Relaxed structures: CdS

One point defect at a time was put into CdS: S vacancy; Cd vacancy; H interstitial. The perfect cell has 32 atoms. Its lattice was held, and the atoms relaxed.

A neutral S vacancy in CdS (F-43m), 32-atom cell, relaxed in PBEsol (VASP):
{"group": "I-43m", "cell": {"a": 11.674}, "sites": [["Cd", "8c", 0.1042, 0.1042, 0.8958], ["Cd", "24g", 0.1251, 0.3723, 0.6277], ["S", "6b", 0, 0, 0.5], ["S", "24g", 0.0019, 0.2439, 0.7561]]}

A neutral Cd vacancy in CdS (F-43m), 32-atom cell, spin-polarized, relaxed in PBEsol (VASP):
{"group": "I-43m", "cell": {"a": 11.674}, "sites": [["Cd", "6b", 0, 0, 0.5], ["Cd", "24g", 0.0036, 0.2456, 0.2456], ["S", "8c", 0.1182, 0.1182, 0.1182], ["S", "24g", 0.1252, 0.3741, 0.3741]]}

A neutral H interstitial in CdS (F-43m), 32-atom cell, relaxed in PBEsol (VASP):
{"group": "R3m", "cell": {"a": 16.509, "c": 10.11}, "sites": [["Cd", "3a", 0, 0, 0.9552], ["Cd", "9b", 0.0839, 0.1679, 0.6673], ["Cd", "9b", 0.1669, 0.3338, 0.3356], ["Cd", "9b", 0.1811, 0.0906, 0.3372], ["Cd", "18c", 0.0832, 0.4145, 0.6671], ["H", "3a", 0, 0, 0.4255], ["S", "3a", 0, 0, 0.2905], ["S", "9b", 0.0003, 0.5002, 0.2504], ["S", "9b", 0.0851, 0.1702, 0.9187], ["S", "9b", 0.1665, 0.0833, 0.586], ["S", "18c", 0.0016, 0.2524, 0.2492]]}
